Relaxed structures: Ru

In pure Ru, a fraction x of the Ru atoms was replaced by Pt. Every composition used one cell of 4 atoms, and the atoms and the lattice relaxed.

RuPt (C2/m), relaxed in PBEsol (VASP):
{"group": "C2/m", "cell": {"a": 10.002, "b": 2.716, "c": 4.713, "beta": 117.64}, "sites": [["Pt", "4i", 0.1215, 0, 0.7919], ["Ru", "4i", 0.1301, 0.5, 0.2995]]}

RuPt3 (Imm2), relaxed in PBEsol (VASP):
{"group": "Imm2", "cell": {"a": 2.726, "b": 9.063, "c": 4.743}, "sites": [["Pt", "2a", 0, 0, 0.6705], ["Pt", "4d", 0, 0.2445, 0.3324], ["Ru", "2b", 0, 0.5, 0.6647]]}

Pt (Cmcm), relaxed in PBEsol (VASP):
{"group": "Cmcm", "cell": {"a": 2.725, "b": 4.725, "c": 4.698}, "sites": [["Pt", "4c", 0, 0.3376, 0.25]]}
